Relaxed structures: V3Rh2Pt

Films of V3Rh2Pt with (110) faces were cut to different thicknesses. Each has the bulk's composition, and bare surfaces. The in-plane lattice was held at the bulk's, and all atoms relaxed.

V3Rh2Pt (P4/mmm), relaxed in r2SCAN+rVV10+SOC:
{"group": "P4/mmm", "cell": {"a": 2.694, "c": 11.14}, "sites": [["Pt", "1d", 0.5, 0.5, 0.5], ["Rh", "2h", 0.5, 0.5, 0.1628], ["V", "1a", 0, 0, 0], ["V", "2g", 0, 0, 0.3268]]}

The (110) surface of V3Rh2Pt (P4/mmm), 3.8 Å film, relaxed in r2SCAN:
12
Lattice="11.1648 0 0 0 3.8239 0 0 0 14.9001" pbc="T T F"
Rh 1.78 0 6.519
Pt 5.582 0 6.523
Rh 9.384 0 6.519
V 0 1.912 6.638
V 3.629 1.912 6.677
V 7.536 1.912 6.677
V 3.629 0 8.223
V 7.536 0 8.223
V 0 0 8.262
Rh 1.78 1.912 8.381
Pt 5.582 1.912 8.377
Rh 9.384 1.912 8.381

The (110) surface of V3Rh2Pt (P4/mmm), 3.8 Å film, relaxed in PBEsol:
12
Lattice="11.1232 0 0 0 3.8003 0 0 0 14.9001" pbc="T T F"
Rh 1.777 0 6.537
Pt 5.562 0 6.537
Rh 9.346 0 6.537
V 0 1.9 6.63
V 3.619 1.9 6.673
V 7.504 1.9 6.673
V 3.619 0 8.227
V 7.504 0 8.227
V 0 0 8.27
Rh 1.777 1.9 8.363
Pt 5.562 1.9 8.363
Rh 9.346 1.9 8.363

The (110) surface of V3Rh2Pt (P4/mmm), 3.8 Å film, relaxed in r2SCAN+rVV10+SOC:
12
Lattice="11.1402 0 0 0 3.8103 0 0 0 14.9001" pbc="T T F"
Rh 1.765 0 6.52
Pt 5.57 0 6.531
Rh 9.376 0 6.52
V 0 1.905 6.627
V 3.625 1.905 6.673
V 7.515 1.905 6.673
V 3.625 0 8.227
V 7.515 0 8.227
V 0 0 8.273
Rh 1.765 1.905 8.381
Pt 5.57 1.905 8.37
Rh 9.376 1.905 8.381

The (110) surface of V3Rh2Pt (P4/mmm), 5.7 Å film, relaxed in r2SCAN:
18
Lattice="11.1648 0 0 0 3.8239 0 0 0 16.8003" pbc="T T F"
Rh 1.824 0 6.52
Pt 5.582 0 6.53
Rh 9.341 0 6.52
V 3.629 1.912 6.63
V 7.536 1.912 6.63
V 0 1.912 6.683
V 0 0 8.4
V 3.668 0 8.4
V 7.496 0 8.4
Rh 1.858 1.912 8.4
Pt 5.582 1.912 8.4
Rh 9.307 1.912 8.4
V 0 1.912 10.117
V 3.629 1.912 10.171
V 7.536 1.912 10.171
Rh 1.824 0 10.28
Pt 5.582 0 10.271
Rh 9.341 0 10.28

The (110) surface of V3Rh2Pt (P4/mmm), 5.7 Å film, relaxed in PBEsol:
18
Lattice="11.1232 0 0 0 3.8003 0 0 0 16.8003" pbc="T T F"
Rh 1.822 0 6.537
Pt 5.562 0 6.541
Rh 9.301 0 6.537
V 3.619 1.9 6.632
V 7.505 1.9 6.632
V 0 1.9 6.678
V 0 0 8.4
V 3.658 0 8.4
V 7.466 0 8.4
Rh 1.848 1.9 8.4
Pt 5.562 1.9 8.4
Rh 9.275 1.9 8.4
V 0 1.9 10.122
V 3.619 1.9 10.169
V 7.505 1.9 10.169
Rh 1.822 0 10.263
Pt 5.562 0 10.259
Rh 9.301 0 10.263

The (110) surface of V3Rh2Pt (P4/mmm), 5.7 Å film, relaxed in r2SCAN+rVV10+SOC:
18
Lattice="11.1402 0 0 0 3.8103 0 0 0 16.8003" pbc="T T F"
Rh 1.815 0 6.519
Pt 5.57 0 6.536
Rh 9.325 0 6.519
V 3.633 1.905 6.625
V 7.508 1.905 6.625
V 0 1.905 6.682
V 0 0 8.4
V 3.66 0 8.4
V 7.48 0 8.4
Rh 1.856 1.905 8.4
Pt 5.57 1.905 8.4
Rh 9.284 1.905 8.4
V 0 1.905 10.119
V 3.633 1.905 10.176
V 7.508 1.905 10.176
Rh 1.815 0 10.281
Pt 5.57 0 10.265
Rh 9.325 0 10.281

The (110) surface of V3Rh2Pt (P4/mmm), 7.6 Å film, relaxed in r2SCAN:
24
Lattice="11.1648 0 0 0 3.8239 0 0 0 18.7004" pbc="T T F"
Rh 1.788 0 6.496
Pt 5.582 0 6.503
Rh 9.377 0 6.496
V 3.576 1.912 6.619
V 7.589 1.912 6.619
V 0 1.912 6.762
V 3.691 0 8.338
V 7.474 0 8.338
V 0 0 8.445
Rh 1.893 1.912 8.403
Pt 5.582 1.912 8.38
Rh 9.272 1.912 8.403
Rh 1.893 0 10.298
Pt 5.582 0 10.321
Rh 9.272 0 10.298
V 0 1.912 10.256
V 3.691 1.912 10.362
V 7.474 1.912 10.362
V 0 0 11.938
V 3.576 0 12.081
V 7.589 0 12.081
Rh 1.788 1.912 12.204
Pt 5.582 1.912 12.197
Rh 9.377 1.912 12.204

The (110) surface of V3Rh2Pt (P4/mmm), 7.6 Å film, relaxed in PBEsol:
24
Lattice="11.1232 0 0 0 3.8003 0 0 0 18.7004" pbc="T T F"
Rh 1.787 0 6.524
Pt 5.562 0 6.525
Rh 9.336 0 6.524
V 3.575 1.9 6.625
V 7.548 1.9 6.625
V 0 1.9 6.744
V 3.675 0 8.359
V 7.448 0 8.359
Rh 1.876 1.9 8.406
Pt 5.562 1.9 8.385
Rh 9.247 1.9 8.406
V 0 0 8.454
V 0 1.9 10.246
Rh 1.876 0 10.294
Pt 5.562 0 10.315
Rh 9.247 0 10.294
V 3.675 1.9 10.342
V 7.448 1.9 10.342
V 0 0 11.956
V 3.575 0 12.076
V 7.548 0 12.076
Rh 1.787 1.9 12.176
Pt 5.562 1.9 12.175
Rh 9.336 1.9 12.176

The (110) surface of V3Rh2Pt (P4/mmm), 7.6 Å film, relaxed in r2SCAN+rVV10+SOC:
24
Lattice="11.1402 0 0 0 3.8103 0 0 0 18.7004" pbc="T T F"
Rh 1.777 0 6.498
Pt 5.57 0 6.518
Rh 9.363 0 6.498
V 3.584 1.905 6.614
V 7.556 1.905 6.614
V 0 1.905 6.755
V 3.68 0 8.344
V 7.46 0 8.344
Rh 1.888 1.905 8.401
Pt 5.57 1.905 8.388
Rh 9.252 1.905 8.401
V 0 0 8.451
V 0 1.905 10.249
Rh 1.888 0 10.299
Pt 5.57 0 10.312
Rh 9.252 0 10.299
V 3.68 1.905 10.357
V 7.46 1.905 10.357
V 0 0 11.945
V 3.584 0 12.086
V 7.556 0 12.086
Rh 1.777 1.905 12.202
Pt 5.57 1.905 12.182
Rh 9.363 1.905 12.202
